Computed properties of Ca6SeSTe4 (C2/m)

This crystal was modelled from Sr3SeTe2 (P-3m1) by replacing 50% of the Se by S in an ordered pattern, then replacing Sr by Ca.

r2SCAN: meta-GGA DFT (our DFT code), gave the structure
HSE06: hybrid DFT (our DFT code), at the r2SCAN geometry
PBEsol: plane-wave DFT (our DFT code), relaxed for itself

Computing times, on virtual CPUs of a shared AMD EPYC server
Method | k-points | One run
r2SCAN (our DFT code) | 5×3×5 | 2.4 min on 1 CPU
PBEsol (our DFT code) | 5×3×5 | 73 s on 1 CPU
HLE17 (VASP) | 5×3×5 | not given
GLLB-SC (GPAW) | 5×3×5 | not given
HSE06 (our DFT code) | 3×2×3 | 81 s on 2 CPUs
PBE0 (our DFT code) | 3×2×3 | 92 s on 2 CPUs
One run is the wall time to compute the 12-atom cell from scratch, at fixed geometry with those k-points, plus any analysis of its bands, orbitals and charges, which differs between methods.

Spin-orbit coupling is left out of the properties listed below, though the crystal holds Te. The formation energy's elemental references include the S8 molecule.

Band gap (eV): r2SCAN gives 1.87, HSE06 gives 2.27, PBEsol gives 1.27
Formation energy (eV/atom): r2SCAN gives −2.051, PBEsol gives −1.790
Volume per atom (Å³): r2SCAN gives 29.69, PBEsol gives 28.54
Mean static permittivity: r2SCAN gives 11.8, PBEsol gives 12.8

In r2SCAN the gap is indirect; the valence edge is mainly Te p; the conduction edge is mainly Ca d. GLLB-SC in the program GPAW disagrees on the band gap, giving 3.07 eV. PBE0 typically makes a semiconductor's gap 0.5 eV too wide. The hybrid PBE0 in our DFT code disagrees on the band gap, giving 2.92 eV.

At 0 K, r2SCAN finds no imaginary vibration at the zone centre.

{"space_group": "C2/m (No. 12)", "abc_angstrom": [22.807, 4.374, 7.572], "angles": [90, 109.38, 90], "sites": [["S", "2d", 0, 0.5, 0.5], ["Se", "2a", 0, 0, 0], ["Ca", "4i", 0.2493, 0, 0.2465], ["Ca", "4i", 0.0739, 0, 0.7354], ["Ca", "4i", 0.5751, 0, 0.2475], ["Te", "4i", 0.1633, 0, 0.4973], ["Te", "4i", 0.3385, 0, 0.0057]]}